Monoclinic Ba6IrO2 from first principles

The starting structure is a calculated one from the Alexandria database (agm003497932).

Method
Structure relaxed by r2SCAN in our DFT code. Also run on that structure: the hybrid HSE06 (our DFT code) and the hybrid HSE12s (our DFT code). Relaxed separately: PBEsol (our DFT code).

Computing times, on virtual CPUs of a shared AMD EPYC server
Method | k-points | One run
r2SCAN (our DFT code) | 7×7×3 | 1.9 min on 1 CPU
r2SCAN (VASP) | 7×7×3 | not given
PBEsol (our DFT code) | 7×7×3 | 61 s on 1 CPU
r2SCAN (our DFT code, second run) | 7×7×3 | 73 s on 1 CPU
HSE06 (our DFT code) | 7×7×3 | 1.9 min on 8 CPUs
HSE12s (our DFT code) | 7×7×3 | 2 min on 8 CPUs
One run is the wall time to compute the 9-atom cell from scratch, at fixed geometry with those k-points, plus any analysis of its bands, orbitals and charges, which differs between methods.

HSE06 tends to make a metal's bands too wide and its moments too large, so a GGA is often nearer to measurement. HSE12s tends to make a metal's bands too wide and its moments too large, so a GGA is often nearer to measurement. HSE12s is a refit of the screened hybrid HSE06, with more exact exchange of half the range. The density of states is a broadened average over interpolated bands, and can be 20% or more from the value at the Fermi level itself.

Structure
The crystal is monoclinic (C2/m). Its primitive cell in extended XYZ format, in Å:
9
Lattice="7.5269 -2.2127 -0.0882 7.5269 2.2127 -0.0882 -1.4692 0 12.2077" pbc="T T T"
O 2.887 0 4.803
O 10.697 0 7.228
Ba 1.285 0 2.925
Ba 12.299 0 9.107
Ba 1.848 0 7.097
Ba 11.736 0 4.934
Ba 5.671 0 0.757
Ba 7.914 0 11.274
Ir 0 0 0

Properties
Property | Method and value
Formation energy (eV/atom) | r2SCAN gives −1.261, PBEsol gives −1.167
Volume per atom (Å³) | r2SCAN gives 45.12, PBEsol gives 42.03
Bulk modulus (GPa) | PBEsol gives 12
Density of states at E_F (states/eV per atom) | r2SCAN gives 0.72, HSE06 gives 0.58, PBEsol gives 0.70, HSE12s gives 0.63
Shear modulus (GPa) | PBEsol gives 7
Debye temperature from elasticity (K) | PBEsol gives 114
Highest phonon at Γ (cm⁻¹) | PBEsol gives 354

It has no band gap in r2SCAN. It has none in HSE06 or HSE12s either. The machine-learned potential SevenNet-0 has no result, as it relaxes the parent to another structure.

Stability
At 0 K, PBEsol finds no imaginary vibration at the zone centre.